Relaxed structures: LaS

In LaS, a fraction x of the La atoms was replaced by Y. Every composition used one cell of 6 atoms with 3 of these sites, and the atoms and the lattice relaxed.

LaS (started in Fm-3m), relaxed in PBE (VASP):
{"group": "Immm", "cell": {"a": 4.156, "b": 4.157, "c": 5.877}, "sites": [["La", "2a", 0, 0, 0], ["S", "2c", 0, 0, 0.5]]}

YS (Immm), relaxed in PBE (VASP):
{"group": "Immm", "cell": {"a": 3.903, "b": 3.913, "c": 5.529}, "sites": [["S", "2c", 0, 0, 0.5], ["Y", "2a", 0, 0, 0]]}
